Relaxed structures: Hf3Zr3N4O6

Shear strain was applied to Hf3Zr3N4O6 between [001] and [100]. The strain is the decrease of the right angle between them, in hundredths of a radian. Indices refer to the conventional cell of the ordered crystal (Cm). Only the atoms relaxed in the strained cells.

Hf3Zr3N4O6 (Cm), relaxed in PBEsol (VASP):
{"group": "Cm", "cell": {"a": 10.473, "b": 4.028, "c": 10.526, "beta": 90.08}, "sites": [["Hf", "2a", 0.1413, 0, 0.9409], ["Hf", "2a", 0.3073, 0.5, 0.7532], ["Hf", "2a", 0.3526, 0.5, 0.0607], ["N", "2a", 0.1957, 0.5, 0.9194], ["N", "2a", 0.2017, 0.5, 0.5759], ["N", "2a", 0.2644, 0.5, 0.2532], ["N", "2a", 0.2982, 0, 0.0717], ["O", "2a", 0.0425, 0, 0.1138], ["O", "2a", 0.0469, 0, 0.388], ["O", "2a", 0.2477, 0, 0.7503], ["O", "2a", 0.305, 0, 0.4281], ["O", "2a", 0.4541, 0.5, 0.883], ["O", "2a", 0.4564, 0.5, 0.6207], ["Zr", "2a", 0.1383, 0, 0.5644], ["Zr", "2a", 0.1925, 0, 0.2424], ["Zr", "2a", 0.3554, 0.5, 0.4343]]}

Hf3Zr3N4O6 (Cm), +0.75% shear strain between [001] and [100], relaxed in r2SCAN (VASP):
{"group": "Cm", "cell": {"a": 10.507, "b": 4.04, "c": 10.581, "beta": 90.39}, "sites": [["Hf", "2a", 0.1411, 0, 0.0592], ["Hf", "2a", 0.3081, 0.5, 0.2465], ["Hf", "2a", 0.3526, 0.5, 0.9398], ["N", "2a", 0.1956, 0.5, 0.0807], ["N", "2a", 0.2019, 0.5, 0.4229], ["N", "2a", 0.264, 0.5, 0.7466], ["N", "2a", 0.2979, 0, 0.9291], ["O", "2a", 0.0418, 0, 0.8865], ["O", "2a", 0.0473, 0, 0.611], ["O", "2a", 0.2488, 0, 0.2496], ["O", "2a", 0.3051, 0, 0.5723], ["O", "2a", 0.4544, 0.5, 0.1172], ["O", "2a", 0.456, 0.5, 0.3796], ["Zr", "2a", 0.1383, 0, 0.4345], ["Zr", "2a", 0.1915, 0, 0.758], ["Zr", "2a", 0.3555, 0.5, 0.5664]]}

Hf3Zr3N4O6 (Cm), +0.75% shear strain between [001] and [100], relaxed in PBEsol (VASP):
{"group": "Cm", "cell": {"a": 10.473, "b": 4.028, "c": 10.526, "beta": 90.35}, "sites": [["Hf", "2a", 0.1412, 0, 0.0588], ["Hf", "2a", 0.3073, 0.5, 0.2467], ["Hf", "2a", 0.3526, 0.5, 0.9397], ["N", "2a", 0.1958, 0.5, 0.0801], ["N", "2a", 0.2017, 0.5, 0.4236], ["N", "2a", 0.2643, 0.5, 0.7467], ["N", "2a", 0.2982, 0, 0.9288], ["O", "2a", 0.0421, 0, 0.8857], ["O", "2a", 0.0472, 0, 0.6115], ["O", "2a", 0.2477, 0, 0.2498], ["O", "2a", 0.305, 0, 0.5723], ["O", "2a", 0.4545, 0.5, 0.1175], ["O", "2a", 0.456, 0.5, 0.3798], ["Zr", "2a", 0.1384, 0, 0.4352], ["Zr", "2a", 0.1924, 0, 0.7577], ["Zr", "2a", 0.3554, 0.5, 0.5661]]}

Hf3Zr3N4O6 (Cm), +1.5% shear strain between [001] and [100], relaxed in r2SCAN (VASP):
{"group": "Cm", "cell": {"a": 10.507, "b": 4.04, "c": 10.582, "beta": 90.82}, "sites": [["Hf", "2a", 0.1411, 0, 0.0589], ["Hf", "2a", 0.3082, 0.5, 0.2465], ["Hf", "2a", 0.3527, 0.5, 0.9401], ["N", "2a", 0.1957, 0.5, 0.0802], ["N", "2a", 0.2019, 0.5, 0.4224], ["N", "2a", 0.264, 0.5, 0.7465], ["N", "2a", 0.2979, 0, 0.9295], ["O", "2a", 0.0415, 0, 0.8861], ["O", "2a", 0.0476, 0, 0.6106], ["O", "2a", 0.2488, 0, 0.2497], ["O", "2a", 0.3051, 0, 0.5726], ["O", "2a", 0.4549, 0.5, 0.1177], ["O", "2a", 0.4557, 0.5, 0.3801], ["Zr", "2a", 0.1383, 0, 0.4341], ["Zr", "2a", 0.1914, 0, 0.758], ["Zr", "2a", 0.3555, 0.5, 0.5668]]}

Hf3Zr3N4O6 (Cm), +1.5% shear strain between [001] and [100], relaxed in PBEsol (VASP):
{"group": "Cm", "cell": {"a": 10.473, "b": 4.028, "c": 10.526, "beta": 90.78}, "sites": [["Hf", "2a", 0.1412, 0, 0.0584], ["Hf", "2a", 0.3074, 0.5, 0.2467], ["Hf", "2a", 0.3526, 0.5, 0.94], ["N", "2a", 0.1958, 0.5, 0.0795], ["N", "2a", 0.2017, 0.5, 0.4231], ["N", "2a", 0.2643, 0.5, 0.7465], ["N", "2a", 0.2982, 0, 0.9293], ["O", "2a", 0.0417, 0, 0.8853], ["O", "2a", 0.0475, 0, 0.6111], ["O", "2a", 0.2477, 0, 0.25], ["O", "2a", 0.305, 0, 0.5727], ["O", "2a", 0.4549, 0.5, 0.118], ["O", "2a", 0.4557, 0.5, 0.3803], ["Zr", "2a", 0.1385, 0, 0.4349], ["Zr", "2a", 0.1923, 0, 0.7577], ["Zr", "2a", 0.3555, 0.5, 0.5665]]}

Hf3Zr3N4O6 (Cm), +2.25% shear strain between [001] and [100], relaxed in r2SCAN (VASP):
{"group": "Cm", "cell": {"a": 10.507, "b": 4.04, "c": 10.582, "beta": 91.25}, "sites": [["Hf", "2a", 0.1411, 0, 0.0586], ["Hf", "2a", 0.3082, 0.5, 0.2464], ["Hf", "2a", 0.3527, 0.5, 0.9404], ["N", "2a", 0.1958, 0.5, 0.0796], ["N", "2a", 0.2018, 0.5, 0.422], ["N", "2a", 0.2639, 0.5, 0.7464], ["N", "2a", 0.2979, 0, 0.93], ["O", "2a", 0.0411, 0, 0.8857], ["O", "2a", 0.0478, 0, 0.6102], ["O", "2a", 0.2488, 0, 0.2498], ["O", "2a", 0.3051, 0, 0.573], ["O", "2a", 0.4553, 0.5, 0.3806], ["O", "2a", 0.4553, 0.5, 0.1182], ["Zr", "2a", 0.1384, 0, 0.4338], ["Zr", "2a", 0.1913, 0, 0.7581], ["Zr", "2a", 0.3555, 0.5, 0.5672]]}

Hf3Zr3N4O6 (Cm), +2.25% shear strain between [001] and [100], relaxed in PBEsol (VASP):
{"group": "Cm", "cell": {"a": 10.473, "b": 4.028, "c": 10.526, "beta": 91.21}, "sites": [["Hf", "2a", 0.1412, 0, 0.0581], ["Hf", "2a", 0.3074, 0.5, 0.2466], ["Hf", "2a", 0.3526, 0.5, 0.9403], ["N", "2a", 0.1959, 0.5, 0.0789], ["N", "2a", 0.2017, 0.5, 0.4226], ["N", "2a", 0.2642, 0.5, 0.7464], ["N", "2a", 0.2982, 0, 0.9298], ["O", "2a", 0.0414, 0, 0.8849], ["O", "2a", 0.0478, 0, 0.6107], ["O", "2a", 0.2477, 0, 0.2501], ["O", "2a", 0.305, 0, 0.5731], ["O", "2a", 0.4553, 0.5, 0.3808], ["O", "2a", 0.4554, 0.5, 0.1185], ["Zr", "2a", 0.1386, 0, 0.4345], ["Zr", "2a", 0.1921, 0, 0.7577], ["Zr", "2a", 0.3555, 0.5, 0.5669]]}
